Relaxed structures: CsSrBr3

Biaxial strain was applied to CsSrBr3 in the (001) plane. Positive strain is tensile. The atoms and the rest of the lattice relaxed, so that the only stress is the imposed one.

CsSrBr3 (Pnma), relaxed in PBE (VASP):
{"group": "Pnma", "cell": {"a": 8.552, "b": 11.916, "c": 8.32}, "sites": [["Br", "4c", 0.0188, 0.25, 0.9226], ["Br", "8d", 0.2081, 0.0405, 0.2938], ["Cs", "4c", 0.0537, 0.75, 0.515], ["Sr", "4a", 0, 0, 0]]}

CsSrBr3 (Pnma), +1% biaxial strain in the (001) plane, relaxed in PBE (VASP):
{"group": "Pnma", "cell": {"a": 8.637, "b": 12.035, "c": 8.224}, "sites": [["Br", "4c", 0.0188, 0.25, 0.9268], ["Br", "8d", 0.207, 0.0398, 0.2966], ["Cs", "4c", 0.0568, 0.75, 0.5176], ["Sr", "4a", 0, 0, 0]]}

CsSrBr3 (Pnma), +2% biaxial strain in the (001) plane, relaxed in PBE (VASP):
{"group": "Pnma", "cell": {"a": 8.723, "b": 12.154, "c": 8.122}, "sites": [["Br", "4c", 0.0185, 0.25, 0.9315], ["Br", "8d", 0.2051, 0.0387, 0.3005], ["Cs", "4c", 0.0601, 0.75, 0.5203], ["Sr", "4a", 0, 0, 0]]}

CsSrBr3 (Pnma), +3% biaxial strain in the (001) plane, relaxed in PBE (VASP):
{"group": "Pnma", "cell": {"a": 8.808, "b": 12.273, "c": 8.013}, "sites": [["Br", "4c", 0.0177, 0.25, 0.9376], ["Br", "8d", 0.2018, 0.0368, 0.3063], ["Cs", "4c", 0.0645, 0.75, 0.5229], ["Sr", "4a", 0, 0, 0]]}

CsSrBr3 (Pnma), +3% biaxial strain in the (001) plane, other dimensions held, relaxed in PBE (VASP):
{"group": "Pnma", "cell": {"a": 8.808, "b": 12.273, "c": 8.32}, "sites": [["Br", "4c", 0.0198, 0.25, 0.9331], ["Br", "8d", 0.2112, 0.0378, 0.2923], ["Cs", "4c", 0.0558, 0.75, 0.5183], ["Sr", "4a", 0, 0, 0]]}
